Relaxed structures: Ge2InGaTe5

In Ge2InGaTe5, every Te atom was replaced by S or Se. Each began in the structure of Ge2InGaTe5, and the atoms and the lattice relaxed within its symmetry.

Ge2InGaTe5 (P3m1), unstable to distortion according to a learned potential, relaxed in rev-vdW-DF2 (Quantum ESPRESSO):
{"group": "P3m1", "cell": {"a": 4.189, "c": 16.775}, "sites": [["Ga", "1a", 0, 0, 0.3233], ["Ge", "1b", "1/3", "2/3", 0.8998], ["Ge", "1c", "2/3", "1/3", 0.1085], ["In", "1a", 0, 0, 0.6781], ["Te", "1a", 0, 0, 0.0007], ["Te", "1b", "1/3", "2/3", 0.2036], ["Te", "1b", "1/3", "2/3", 0.5856], ["Te", "1c", "2/3", "1/3", 0.402], ["Te", "1c", "2/3", "1/3", 0.7984]]}

Ge2InGaSe5 (P3m1), unstable to distortion according to a learned potential, relaxed in rev-vdW-DF2 (Quantum ESPRESSO):
{"group": "P3m1", "cell": {"a": 3.908, "c": 15.788}, "sites": [["Ga", "1a", 0, 0, 0.3218], ["Ge", "1b", "1/3", "2/3", 0.8999], ["Ge", "1c", "2/3", "1/3", 0.1086], ["In", "1a", 0, 0, 0.6774], ["Se", "1a", 0, 0, 0.0027], ["Se", "1b", "1/3", "2/3", 0.2076], ["Se", "1b", "1/3", "2/3", 0.5897], ["Se", "1c", "2/3", "1/3", 0.3958], ["Se", "1c", "2/3", "1/3", 0.7965]]}
